InGa2AsP2 (Cc)

InGa2AsP2 was modelled from GaP (F-43m) by replacing 33.3% of the P by As in an ordered pattern, then replacing 33.3% of the Ga by In in an ordered pattern.

We optimised the atoms and lattice with plane-wave r2SCAN in our DFT code, keeping the symmetry. We then ran the hybrid r2SCAN0 (VASP) on the result. For comparison we relaxed it with PBEsol (our DFT code).

Computing times, on virtual CPUs of a shared Intel Xeon (Granite Rapids) server
Method | k-points | One run
r2SCAN (our DFT code) | 4×5×5 | 2.8 min on 2 CPUs
r2SCAN (VASP) | 4×5×5 | not given
PBEsol (our DFT code) | 4×5×5 | 3 min on 1 CPU
r2SCAN+rVV10 (our DFT code) | 4×5×5 | 2.7 min on 1 CPU
r2SCAN0 (VASP) | 2×3×3 | not given
One run is the wall time to compute the 12-atom cell from scratch, at fixed geometry with those k-points, plus any analysis of its bands, orbitals and charges, which differs between methods.

The formation energy's elemental references include orthorhombic P. The hardness isn't simulated, but is estimated as 0.151 times the shear modulus, by Teter's empirical rule. In tests on known covalent crystals, that was typically within 20% of the measured hardness, and at times 50% off. It leaves out the hardening of real samples by alloying, dopants and other defects.

Monoclinic, Cc (No. 9), with a = 6.943 Å, b = 12.046 Å, c = 6.909 Å, β = 109.2°
As 4a (0.280, 0.0938, 0.110)
P 4a (0.284, 0.7379, 0.131), 4a (0.310, 0.4186, 0.132)
Ga 4a (0.409, 0.4175, 0.497), 4a (0.419, 0.7416, 0.498)
In 4a (0.422, 0.0904, 0.507)

Band gap (eV): r2SCAN gives 1.34, r2SCAN0 gives 2.65, PBEsol gives 0.84
Formation energy (eV/atom): r2SCAN gives −0.442, PBEsol gives −0.304
Volume per atom (Å³): r2SCAN gives 22.73, PBEsol gives 22.53
Bulk modulus (GPa): PBEsol gives 73
Vickers hardness estimate (GPa): PBEsol gives 6.3

In r2SCAN the gap is direct in this ordered cell; the valence edge is mainly P p and As p; the conduction edge is mainly Ga s and P s.

At 0 K, PBEsol finds no imaginary vibration at the zone centre. Its r2SCAN energy of mixing from Ga3AsP2 and In3AsP2 in the Cc structure is +18 meV/atom.